Relaxed structures: Hf

Hydrostatic pressure was applied to Hf. The atoms and the lattice relaxed at each pressure.

Hf (P63/mmc), relaxed in MS2 (GPAW):
{"group": "P6_3/mmc", "cell": {"a": 3.166, "c": 4.991}, "sites": [["Hf", "2c", "1/3", "2/3", 0.25]]}

Hf (P63/mmc), at 1.5 GPa, relaxed in LDA (GPAW):
{"group": "P6_3/mmc", "cell": {"a": 3.107, "c": 4.935}, "sites": [["Hf", "2c", "1/3", "2/3", 0.25]]}

Hf (P63/mmc), at 1.5 GPa, relaxed in MS2 (GPAW):
{"group": "P6_3/mmc", "cell": {"a": 3.152, "c": 4.972}, "sites": [["Hf", "2c", "1/3", "2/3", 0.25]]}

Hf (P63/mmc), at 3 GPa, relaxed in LDA (GPAW):
{"group": "P6_3/mmc", "cell": {"a": 3.094, "c": 4.919}, "sites": [["Hf", "2c", "1/3", "2/3", 0.25]]}

Hf (P63/mmc), at 3 GPa, relaxed in MS2 (GPAW):
{"group": "P6_3/mmc", "cell": {"a": 3.139, "c": 4.955}, "sites": [["Hf", "2c", "1/3", "2/3", 0.25]]}

Hf (P63/mmc), at 4.5 GPa, relaxed in LDA (GPAW):
{"group": "P6_3/mmc", "cell": {"a": 3.082, "c": 4.904}, "sites": [["Hf", "2c", "1/3", "2/3", 0.25]]}

Hf (P63/mmc), at 4.5 GPa, relaxed in MS2 (GPAW):
{"group": "P6_3/mmc", "cell": {"a": 3.126, "c": 4.938}, "sites": [["Hf", "2c", "1/3", "2/3", 0.25]]}

Hf (P63/mmc), at 6 GPa, relaxed in PBEsol (VASP):
{"group": "P6_3/mmc", "cell": {"a": 3.102, "c": 4.926}, "sites": [["Hf", "2c", "1/3", "2/3", 0.25]]}

Hf (P63/mmc), at 6 GPa, relaxed in LDA (GPAW):
{"group": "P6_3/mmc", "cell": {"a": 3.07, "c": 4.89}, "sites": [["Hf", "2c", "1/3", "2/3", 0.25]]}

Hf (P63/mmc), at 6 GPa, relaxed in MS2 (GPAW):
{"group": "P6_3/mmc", "cell": {"a": 3.113, "c": 4.923}, "sites": [["Hf", "2c", "1/3", "2/3", 0.25]]}

Hf (P63/mmc), at 6 GPa, relaxed in PBE (CP2K):
{"group": "P6_3/mmc", "cell": {"a": 3.152, "c": 4.997}, "sites": [["Hf", "2c", "1/3", "2/3", 0.25]]}
